Relaxed structures: GaAl2P2As

One point defect at a time was put into GaAl2P2As: P vacancy (next to 3 Al and 1 Ga); As vacancy; Ga interstitial. The perfect cell has 36 atoms. Its lattice was held, and the atoms relaxed.

GaAl2P2As (Cm), relaxed in r2SCAN:
{"group": "Cm", "cell": {"a": 12.983, "b": 3.916, "c": 5.536, "beta": 115.22}, "sites": [["Al", "2a", 0.0002, 0, 0.0109], ["Al", "2a", 0.3292, 0, 0.3236], ["As", "2a", 0.4999, 0, 0.7491], ["Ga", "2a", 0.1707, 0.5, 0.6655], ["P", "2a", 0.1675, 0, 0.418], ["P", "2a", 0.3325, 0.5, 0.0828]]}

A neutral P vacancy (next to 3 Al and 1 Ga) in GaAl2P2As (Cm), 36-atom cell, relaxed in r2SCAN:
35
Lattice="-4.1321 -5.8738 -5.0087 4.1321 -5.8738 5.0087 -4.7192 0 10.0148" pbc="T T T"
Al -4.133 -5.838 -4.895
P -2.941 -5.808 -2.817
Ga -3.477 -7.83 -1.698
Ga -3.383 -3.916 -1.287
Al -0.001 -7.868 0.114
Al -0.089 -3.916 0.066
P -2.362 -7.845 0.393
Al -2.97 -5.834 1.487
P -5.287 -5.869 2.036
P 1.171 -3.916 2.074
P 1.191 -7.897 2.192
Ga -5.845 -7.829 3.321
Ga 0.655 -5.875 3.311
Ga -5.835 -3.916 3.304
As -1.781 -5.845 3.665
As -1.781 -1.987 3.665
As -1.755 -9.79 3.771
Al -2.409 -7.816 5.017
Al -2.387 -3.916 5.033
P -4.746 -7.815 5.42
P 1.77 -5.861 5.401
P -4.731 -3.916 5.422
Al 1.162 -7.871 6.496
Al -5.361 -5.868 6.65
Al 1.162 -3.916 6.646
P -1.155 -7.837 7.045
P -1.173 -3.916 7.086
Ga -1.713 -5.876 8.33
As -4.118 -9.79 8.751
As -4.149 -5.886 8.796
As -4.149 -1.946 8.796
Al 1.723 -5.89 10.026
P -0.614 -5.891 10.429
Al -1.214 -3.916 11.619
Al -1.229 -7.837 11.659

A neutral P vacancy (next to 3 Al and 1 Ga) in GaAl2P2As (Cm), 36-atom cell, relaxed in PBEsol:
35
Lattice="-4.126 -5.8646 -5.0012 4.126 -5.8646 5.0012 -4.712 0 9.9996" pbc="T T T"
Al -4.128 -5.822 -4.873
P -2.937 -5.787 -2.791
Ga -3.47 -7.82 -1.696
Ga -3.342 -3.91 -1.237
Al -0.002 -7.862 0.128
Al -0.137 -3.91 0.063
P -2.363 -7.829 0.393
Al -2.961 -5.788 1.449
P -5.276 -5.861 2.031
P 1.151 -3.91 2.061
P 1.189 -7.897 2.21
Ga -5.832 -7.817 3.314
Ga 0.656 -5.864 3.305
Ga -5.826 -3.91 3.292
As -1.78 -5.833 3.641
As -1.78 -1.987 3.641
As -1.724 -9.774 3.771
Al -2.406 -7.8 5.007
Al -2.38 -3.91 5.022
P -4.742 -7.802 5.41
P 1.763 -5.855 5.394
P -4.725 -3.91 5.411
Al 1.165 -7.896 6.451
Al -5.355 -5.859 6.643
Al 1.167 -3.91 6.642
P -1.15 -7.823 7.032
P -1.168 -3.91 7.079
Ga -1.706 -5.867 8.316
As -4.114 -9.774 8.734
As -4.141 -5.879 8.79
As -4.141 -1.94 8.79
Al 1.72 -5.884 10.008
P -0.616 -5.882 10.411
Al -1.229 -7.825 11.644
Al -1.224 -3.91 11.594

A neutral As vacancy in GaAl2P2As (Cm), 36-atom cell, relaxed in r2SCAN:
35
Lattice="-4.1321 -5.8738 -5.0087 4.1321 -5.8738 5.0087 -4.7192 0 10.0148" pbc="T T T"
Al -4.115 -5.874 -4.948
P -2.93 -5.865 -2.9
Ga -3.516 -7.814 -1.674
Al -0.055 -3.916 0.049
Al 0.017 -7.832 0.06
P -2.336 -7.811 0.432
P -2.411 -3.916 0.398
Al -2.964 -5.856 1.656
Al -2.964 -1.976 1.656
P 1.202 -7.84 2.109
P -5.3 -5.835 2.061
P 1.14 -3.916 2.117
Ga 0.434 -9.79 3.326
Ga -5.844 -7.807 3.314
Ga 0.616 -5.891 3.335
Ga -5.812 -3.916 3.355
As -1.788 -6.025 3.814
As -1.788 -1.807 3.814
Al -2.382 -11.378 5.026
Al -2.382 -8.201 5.026
Al -2.343 -3.916 5.055
P -4.727 -7.853 5.407
P 1.796 -5.894 5.441
P -4.692 -3.916 5.44
Al 1.158 -3.916 6.523
Al -5.32 -5.879 6.627
P -1.168 -7.871 7.07
P -1.116 -3.916 7.12
Ga -1.712 -5.898 8.322
As -4.115 -9.79 8.747
As -4.12 -5.87 8.757
As -4.12 -1.962 8.757
P -0.594 -5.853 10.416
Al -1.188 -7.827 11.635
Al -1.255 -3.916 11.632

A neutral As vacancy in GaAl2P2As (Cm), 36-atom cell, relaxed in PBEsol:
35
Lattice="-4.126 -5.8646 -5.0012 4.126 -5.8646 5.0012 -4.712 0 9.9996" pbc="T T T"
Al -4.112 -5.866 -4.938
P -2.931 -5.859 -2.887
Ga -3.513 -7.808 -1.66
Al -0.066 -3.91 0.048
Al 0.014 -7.818 0.063
P -2.334 -7.804 0.439
P -2.428 -3.91 0.38
Al -2.961 -5.846 1.651
P -5.298 -5.825 2.047
P 1.195 -7.825 2.114
P 1.128 -3.91 2.116
Ga 0.415 -9.774 3.307
Ga -5.833 -7.798 3.3
Ga 0.613 -5.876 3.341
Ga -5.797 -3.91 3.343
As -1.789 -6.023 3.813
As -1.789 -1.797 3.813
Al -2.379 -11.338 5.001
Al -2.379 -8.211 5.001
Al -2.327 -3.91 5.056
P -4.719 -7.839 5.391
P 1.792 -5.88 5.44
P -4.681 -3.91 5.426
Al -5.315 -5.868 6.612
Al 1.214 -3.91 6.593
Al 1.165 -7.838 6.652
P -1.172 -7.859 7.048
P -1.092 -3.91 7.116
Ga -1.707 -5.886 8.301
As -4.105 -9.774 8.729
As -4.111 -5.859 8.74
As -4.111 -1.96 8.74
P -0.593 -5.845 10.392
Al -1.189 -7.816 11.614
Al -1.26 -3.91 11.607

A neutral Ga interstitial in GaAl2P2As (Cm), 36-atom cell, relaxed in r2SCAN:
37
Lattice="-4.1321 -5.8738 -5.0087 4.1321 -5.8738 5.0087 -4.7192 0 10.0148" pbc="T T T"
P -2.965 -5.892 -2.91
Ga -3.485 -7.825 -1.65
Al -0.023 -11.734 0.058
Al -0.023 -7.845 0.058
Al 0.089 -3.916 0.197
P -2.358 -7.827 0.419
P -2.363 -3.916 0.425
Al -2.964 -5.883 1.613
P 1.167 -7.814 2.099
P -5.28 -5.871 2.08
P 1.254 -3.916 2.191
Ga -5.806 -7.835 3.298
Ga -5.829 -3.916 3.304
Ga 0.382 -9.79 3.359
Ga 0.647 -5.88 3.358
As -1.764 -5.871 3.742
As -1.764 -1.96 3.742
As -1.949 -9.79 3.769
Al -2.383 -3.916 5.037
Al -2.378 -7.797 5.08
Al -2.378 -0.035 5.08
P -4.715 -7.879 5.391
P 1.774 -5.878 5.428
P -4.72 -3.916 5.381
Al 1.168 -7.822 6.622
Al -5.312 -5.953 6.551
Al 1.119 -3.916 6.579
P -1.148 -7.835 7.089
P -1.187 -3.916 7.065
Ga -5.965 -3.916 8.001
Ga -1.674 -5.87 8.307
As -4.097 -9.79 8.764
As -4.082 -5.897 8.766
As -4.082 -1.935 8.766
P -0.583 -5.827 10.399
Al -1.18 -7.752 11.56
Al -1.172 -3.916 11.655

A neutral Ga interstitial in GaAl2P2As (Cm), 36-atom cell, relaxed in PBEsol:
37
Lattice="-4.126 -5.8646 -5.0012 4.126 -5.8646 5.0012 -4.712 0 9.9996" pbc="T T T"
P -2.953 -5.868 -2.895
Ga -3.474 -7.804 -1.645
Al -0.021 -11.716 0.066
Al -0.021 -7.833 0.066
Al 0.089 -3.91 0.212
P -2.354 -7.812 0.42
P -2.361 -3.91 0.407
Al -2.961 -5.869 1.606
P 1.173 -7.816 2.106
P -5.273 -5.858 2.085
P 1.256 -3.91 2.205
Ga -5.801 -7.826 3.284
Ga -5.819 -3.91 3.308
Ga 0.371 -9.774 3.364
Ga 0.652 -5.88 3.356
As -1.757 -5.86 3.732
As -1.757 -1.96 3.732
As -1.964 -9.774 3.763
Al -2.387 -3.91 5.031
Al -2.372 -7.78 5.077
Al -2.372 -0.04 5.077
P -4.708 -7.881 5.367
P 1.772 -5.872 5.421
P -4.722 -3.91 5.388
Al -5.303 -5.966 6.531
Al 1.165 -7.815 6.607
Al 1.113 -3.91 6.56
P -1.147 -7.826 7.087
P -1.189 -3.91 7.051
Ga -5.934 -3.91 7.974
Ga -1.675 -5.858 8.285
As -4.087 -9.774 8.751
As -4.079 -5.884 8.75
As -4.079 -1.935 8.75
P -0.582 -5.803 10.368
Al -1.177 -7.718 11.532
Al -1.172 -3.91 11.638
